Relaxed structures: K6Si2O7

One point defect at a time was put into K6Si2O7: O vacancy (site 2 of 4); O vacancy (site 4 of 4); K vacancy (site 2 of 3). The perfect cell has 30 atoms. Its lattice was held, and the atoms relaxed.

A neutral O vacancy (site 2 of 4) in K6Si2O7 (P21/c), 30-atom cell, relaxed in r2SCAN (VASP):
29
Lattice="6.4427 0 0.0016 0 8.8789 0 0.2272 0 8.9102" pbc="T T T"
O 3.143 0.011 0.026
K 4.801 4.205 0.4
O 2.74 2.551 0.607
K 5.728 7.65 0.683
Si 3.537 1.228 1.127
O 5.158 1.426 1.068
K 2.587 6.979 2.02
K 0.793 2.391 2.508
O 3.015 0.754 2.592
Si 6.25 5.609 3.23
O 4.607 5.837 3.392
K 4.041 3.143 3.758
O 0.586 6.963 3.794
K 4.973 8.619 4.074
O 0.189 4.449 4.473
K 1.735 0.209 4.882
O 6.139 1.903 5.045
K 2.578 5.768 5.213
Si 0.455 3.238 5.6
O 2.074 3.014 5.717
K 5.792 6.345 6.368
O 3.713 8.17 6.376
K 4.194 1.918 6.948
O 6.266 3.716 7.029
O 1.482 7.442 7.722
Si 3.098 7.676 7.796
K 0.967 1.347 8.094
K 1.868 4.651 8.407
O 3.883 6.363 8.36

A neutral O vacancy (site 2 of 4) in K6Si2O7 (P21/c), 30-atom cell, relaxed in PBE (VASP):
29
Lattice="6.5322 0 0.0017 0 8.9798 0 0.2304 0 9.0808" pbc="T T T"
O 3.2 0.013 0.022
K 4.888 4.243 0.397
O 2.795 2.581 0.607
K 5.795 7.729 0.721
Si 3.603 1.244 1.134
O 5.24 1.443 1.068
K 2.6 7.061 2.054
K 0.819 2.443 2.538
O 3.08 0.768 2.618
Si 6.312 5.681 3.32
O 4.656 5.917 3.466
K 4.109 3.179 3.82
O 0.58 7.048 3.872
K 5.027 8.709 4.172
O 0.159 4.515 4.588
K 1.762 0.232 4.944
O 6.228 1.928 5.127
K 2.602 5.838 5.293
Si 0.468 3.271 5.699
O 2.106 3.054 5.772
K 5.872 6.407 6.53
O 3.717 8.25 6.51
K 4.254 1.93 7.059
O 6.391 3.729 7.164
O 1.499 7.514 7.936
Si 3.132 7.756 7.963
K 0.988 1.353 8.265
O 3.942 6.436 8.527
K 1.909 4.704 8.566

A neutral O vacancy (site 4 of 4) in K6Si2O7 (P21/c), 30-atom cell, relaxed in r2SCAN (VASP):
29
Lattice="6.4427 0 0.0016 0 8.8789 0 0.2272 0 8.9102" pbc="T T T"
O 3.256 8.859 0.013
K 4.825 4.191 0.421
O 2.783 2.528 0.572
K 5.794 7.632 0.814
Si 3.562 1.202 1.124
O 5.183 1.436 1.169
O 0.371 5.161 1.878
K 2.477 6.994 2.018
K 0.841 2.504 2.477
O 2.971 0.74 2.572
Si 6.206 5.642 3.309
O 4.585 5.837 3.253
K 4.043 3.104 3.698
O 0.524 6.979 3.854
K 4.936 8.659 4.059
O 6.534 4.446 4.447
K 1.711 0.234 4.879
O 6.102 1.913 5.043
K 2.624 5.753 5.165
O 2.046 3.045 5.616
Si 0.424 3.246 5.582
O 3.697 8.132 6.349
K 5.899 6.421 6.403
K 4.16 1.902 6.933
O 6.271 3.738 7.016
O 1.499 7.465 7.797
Si 3.162 7.562 7.807
K 0.978 1.304 8.123
K 1.806 4.646 8.496

A neutral O vacancy (site 4 of 4) in K6Si2O7 (P21/c), 30-atom cell, relaxed in PBE (VASP):
29
Lattice="6.5322 0 0.0017 0 8.9798 0 0.2304 0 9.0808" pbc="T T T"
O 3.311 8.954 0.017
K 4.908 4.21 0.409
O 2.828 2.554 0.573
K 5.847 7.712 0.818
Si 3.624 1.219 1.134
O 5.261 1.457 1.161
O 0.339 5.227 1.932
K 2.506 7.078 2.068
K 0.859 2.538 2.51
O 3.042 0.756 2.605
Si 6.279 5.711 3.389
O 4.642 5.908 3.357
K 4.114 3.143 3.772
O 0.525 7.057 3.937
K 4.999 8.747 4.159
O 6.624 4.497 4.533
K 1.74 0.254 4.941
O 6.192 1.937 5.136
K 2.652 5.814 5.272
O 2.083 3.075 5.68
Si 0.446 3.28 5.675
K 5.969 6.484 6.543
O 3.712 8.223 6.483
K 4.225 1.921 7.052
O 6.4 3.775 7.136
O 1.508 7.552 7.982
Si 3.184 7.653 7.962
K 1.003 1.317 8.282
K 1.83 4.715 8.686

A neutral K vacancy (site 2 of 3) in K6Si2O7 (P21/c), 30-atom cell, spin-polarized, relaxed in r2SCAN (VASP):
29
Lattice="6.4427 0 0.0016 0 8.8789 0 0.2272 0 8.9102" pbc="T T T"
O 2.675 2.499 0.531
K 4.809 4.352 0.511
Si 3.497 1.218 1.111
O 5.062 1.605 1.319
K 2.487 6.963 1.905
O 0.456 5.053 2.008
O 2.86 0.693 2.514
K 0.824 2.484 2.535
O 4.621 5.824 3.257
Si 6.236 5.615 3.38
K 4.064 3.085 3.669
K 5.039 8.636 3.801
O 0.593 6.913 3.945
O 6.425 4.44 4.572
K 1.741 0.205 4.924
O 6.117 1.879 5.056
K 2.708 5.759 5.228
O 2.055 3.071 5.534
Si 0.432 3.209 5.617
O 3.928 8.22 6.297
K 5.948 6.406 6.546
K 4.094 2.017 6.913
O 6.329 3.616 7.098
O 1.634 7.642 7.455
Si 3.242 7.746 7.693
O 3.798 6.309 8.193
K 0.647 1.073 8.348
K 1.79 4.642 8.536
O 3.56 0.01 8.868

A neutral K vacancy (site 2 of 3) in K6Si2O7 (P21/c), 30-atom cell, spin-polarized, relaxed in PBE (VASP):
29
Lattice="6.5322 0 0.0017 0 8.9798 0 0.2304 0 9.0808" pbc="T T T"
O 2.728 2.522 0.534
K 4.884 4.419 0.513
Si 3.555 1.228 1.122
O 5.137 1.616 1.324
K 2.505 7.055 1.943
O 0.444 5.099 2.069
O 2.92 0.705 2.547
K 0.844 2.51 2.568
O 4.686 5.886 3.336
Si 6.318 5.68 3.456
K 4.133 3.121 3.731
K 5.1 8.722 3.877
O 0.593 6.999 4.011
O 6.515 4.512 4.68
K 1.763 0.206 5.023
O 6.212 1.915 5.13
K 2.737 5.827 5.324
O 2.09 3.112 5.606
Si 0.451 3.249 5.71
O 3.959 8.312 6.437
K 6.021 6.506 6.689
K 4.155 2.034 7.035
O 6.456 3.639 7.22
O 1.641 7.739 7.622
Si 3.267 7.828 7.849
O 3.831 6.376 8.352
K 0.66 1.063 8.529
K 1.816 4.682 8.719
O 3.608 0 9.043
